Relaxed structures: CoPt3

In CoPt3, every Co atom was replaced by Ni, Zn or Rh. Each began in the structure of CoPt3, and the atoms and the lattice relaxed within its symmetry.

CoPt3 (Pm-3m), spin-polarized, relaxed in vdW-DF (SIESTA):
{"group": "Pm-3m", "cell": {"a": 3.947}, "sites": [["Co", "1a", 0, 0, 0], ["Pt", "3c", 0, 0.5, 0.5]]}

NiPt3 (Pm-3m), spin-polarized, relaxed in TM (VASP):
{"group": "Pm-3m", "cell": {"a": 3.828}, "sites": [["Ni", "1a", 0, 0, 0], ["Pt", "3c", 0, 0.5, 0.5]]}

NiPt3 (Pm-3m), spin-polarized, relaxed in r2SCAN+rVV10 (our DFT code):
{"group": "Pm-3m", "cell": {"a": 3.837}, "sites": [["Ni", "1a", 0, 0, 0], ["Pt", "3c", 0, 0.5, 0.5]]}

NiPt3 (Pm-3m), spin-polarized, relaxed in HSE06 (our DFT code) (doubtful):
{"group": "Pm-3m", "cell": {"a": 3.861}, "sites": [["Ni", "1a", 0, 0, 0], ["Pt", "3c", 0, 0.5, 0.5]]}

ZnPt3 (Pm-3m), relaxed in TM (VASP):
{"group": "Pm-3m", "cell": {"a": 3.873}, "sites": [["Pt", "3c", 0, 0.5, 0.5], ["Zn", "1a", 0, 0, 0]]}

ZnPt3 (Pm-3m), relaxed in r2SCAN+rVV10 (our DFT code):
{"group": "Pm-3m", "cell": {"a": 3.88}, "sites": [["Pt", "3c", 0, 0.5, 0.5], ["Zn", "1a", 0, 0, 0]]}

RhPt3 (Pm-3m), relaxed in TM (VASP):
{"group": "Pm-3m", "cell": {"a": 3.89}, "sites": [["Pt", "3c", 0, 0.5, 0.5], ["Rh", "1a", 0, 0, 0]]}

RhPt3 (Pm-3m), relaxed in r2SCAN+rVV10 (our DFT code):
{"group": "Pm-3m", "cell": {"a": 3.891}, "sites": [["Pt", "3c", 0, 0.5, 0.5], ["Rh", "1a", 0, 0, 0]]}

RhPt3 (Pm-3m), relaxed in vdW-DF (SIESTA):
{"group": "Pm-3m", "cell": {"a": 3.995}, "sites": [["Pt", "3c", 0, 0.5, 0.5], ["Rh", "1a", 0, 0, 0]]}

ZnPt3 (Pm-3m), held on the lattice of CoPt3, relaxed in r2SCAN (our DFT code):
{"group": "Pm-3m", "cell": {"a": 3.87}, "sites": [["Pt", "3c", 0, 0.5, 0.5], ["Zn", "1a", 0, 0, 0]]}

ZnPt3 (Pm-3m), held on the lattice of CoPt3, relaxed in PBEsol (our DFT code):
{"group": "Pm-3m", "cell": {"a": 3.83}, "sites": [["Pt", "3c", 0, 0.5, 0.5], ["Zn", "1a", 0, 0, 0]]}

ZnPt3 (Pm-3m), held on the lattice of CoPt3, relaxed in LDA (VASP):
{"group": "Pm-3m", "cell": {"a": 3.807}, "sites": [["Pt", "3c", 0, 0.5, 0.5], ["Zn", "1a", 0, 0, 0]]}

ZnPt3 (Pm-3m), held on the lattice of CoPt3, relaxed in TM (VASP):
{"group": "Pm-3m", "cell": {"a": 3.845}, "sites": [["Pt", "3c", 0, 0.5, 0.5], ["Zn", "1a", 0, 0, 0]]}

ZnPt3 (Pm-3m), held on the lattice of CoPt3, relaxed in r2SCAN+rVV10 (our DFT code):
{"group": "Pm-3m", "cell": {"a": 3.855}, "sites": [["Pt", "3c", 0, 0.5, 0.5], ["Zn", "1a", 0, 0, 0]]}

ZnPt3 (Pm-3m), held on the lattice of CoPt3, relaxed in HSE06 (our DFT code):
{"group": "Pm-3m", "cell": {"a": 3.882}, "sites": [["Pt", "3c", 0, 0.5, 0.5], ["Zn", "1a", 0, 0, 0]]}
